Ru4As6BiP (Cm)

Ru4As6BiP was derived from Ru2As3P (Pm) by replacing 50% of the P by Bi in an ordered pattern.

Our DFT code relaxed the cell in r2SCAN, with our DFT code's soft PAW datasets, plane waves to 500 eV, Gaussian smearing of 0.1 eV. A copy was also relaxed with the hybrid HSE06 (our DFT code) and PBEsol (our DFT code).

Computing times, on virtual CPUs of a shared AMD EPYC server
Method | k-points | One run
r2SCAN (our DFT code) | 6×6×6 | 3.9 min on 1 CPU
PBEsol (our DFT code) | 6×6×6 | 2.2 min on 1 CPU
LAK (VASP) | 6×6×6 | not given
r2SCAN-L (VASP) | 6×6×6 | not given
HSE06 (our DFT code) | 3×3×3 | 93 s on 2 CPUs
HSEsol (VASP) | 3×3×3 | not given
PBEsol+DMFT (w2dynamics) | 6×6×6 | not given
One run is the wall time to compute the 12-atom cell from scratch, at fixed geometry with those k-points, plus any analysis of its bands, orbitals and charges, which differs between methods. Semilocal runs correct the energies, forces and stresses of HSE06 (our DFT code) and HSEsol (VASP) for a coarse k-mesh, and a single run's time leaves them out. DMFT's k-points and times are for primitive cells, which can have fewer atoms, and one run covers its bands and all the iterations of its loop.

Spin-orbit coupling is left out of the properties listed below, though the crystal holds Bi. The formation energy's elemental references include orthorhombic P. The HSE06 k-mesh is coarse, which can put its gap about 0.05 eV off.

Monoclinic, Cm (No. 8), with a = 10.993 Å, b = 6.051 Å, c = 8.298 Å, β = 130.9°
Bi 2a (0.0195, 0, 0.869)
P 2a (0.5363, 0, 0.873)
As 4b (0.3568, 0.250, 0.371), 4b (0.1612, 0.252, 0.637), 2a (0.4852, 0, 0.120), 2a (0.9959, 0, 0.166)
Ru 4b (0.2650, 0.260, 0.008), 2a (0.7437, 0, 0.483), 2a (0.2680, 0, 0.517)

Property | Method and value
Band gap (eV) | r2SCAN gives 0.40, HSE06 gives 0.74, PBEsol gives 0.30
Formation energy (eV/atom) | r2SCAN gives −0.362, HSE06 gives −0.502, PBEsol gives −0.335
Volume per atom (Å³) | r2SCAN gives 17.39, HSE06 gives 17.02, PBEsol gives 17.03
Bulk modulus (GPa) | PBEsol gives 160
Harmonic-mean electron mass (m_e) | r2SCAN gives 0.779, HSE06 gives 0.609, PBEsol gives 0.784

In r2SCAN the gap is indirect; the valence edge is mainly As p and Ru d. Dynamical mean-field theory (PBEsol+DMFT in w2dynamics; U = 4.7 eV and J = 0.62 eV on Ru d; a static U of 2 eV on As p and 2 eV on P p) describes the paramagnet at 600 K. Such results depend on U and J, and a gap is typically 0.6 eV off. The paramagnet is an insulator, whose states are 57% Ru d just below the gap and 61% just above. It has a gap of about 0.4 eV and no large unscreened d moment.

At 0 K, r2SCAN finds no imaginary vibration at the zone centre. Its r2SCAN energy of mixing from Ru2As3P and Ru2As3Bi in the Pm structure is +16 meV/atom.